Relaxed structures: Y3CuAg2Al3

In Y3CuAg2Al3, every Al atom was replaced by Mg, Ga or Sn. Each began in the structure of Y3CuAg2Al3, and the atoms and the lattice relaxed within its symmetry.

Y3CuAg2Mg3 (P-62m), relaxed in PBEsol (VASP):
{"group": "P-62m", "cell": {"a": 7.563, "c": 4.006}, "sites": [["Ag", "2d", "1/3", "2/3", 0.5], ["Cu", "1a", 0, 0, 0], ["Mg", "3g", 0, 0.2404, 0.5], ["Y", "3f", 0, 0.5922, 0]]}

Y3CuAg2Ga3 (P-62m), relaxed in PBEsol (VASP):
{"group": "P-62m", "cell": {"a": 7.181, "c": 3.945}, "sites": [["Ag", "2d", "1/3", "2/3", 0.5], ["Cu", "1a", 0, 0, 0], ["Ga", "3g", 0, 0.2349, 0.5], ["Y", "3f", 0, 0.6015, 0]]}

Y3CuAg2Sn3 (P-62m), relaxed in PBEsol (VASP):
{"group": "P-62m", "cell": {"a": 7.515, "c": 4.031}, "sites": [["Ag", "2d", "1/3", "2/3", 0.5], ["Cu", "1a", 0, 0, 0], ["Sn", "3g", 0, 0.2562, 0.5], ["Y", "3f", 0, 0.6129, 0]]}

Y3CuAg2Sn3 (P-62m), held on the lattice of Y3CuAg2Al3, relaxed in r2SCAN (VASP):
{"group": "P-62m", "cell": {"a": 7.241, "c": 4.066}, "sites": [["Ag", "2d", "1/3", "2/3", 0.5], ["Cu", "1a", 0, 0, 0], ["Sn", "3g", 0, 0.254, 0.5], ["Y", "3f", 0, 0.606, 0]]}

Y3CuAg2Sn3 (P-62m), held on the lattice of Y3CuAg2Al3, relaxed in PBEsol (VASP):
{"group": "P-62m", "cell": {"a": 7.172, "c": 4.035}, "sites": [["Ag", "2d", "1/3", "2/3", 0.5], ["Cu", "1a", 0, 0, 0], ["Sn", "3g", 0, 0.2537, 0.5], ["Y", "3f", 0, 0.6052, 0]]}
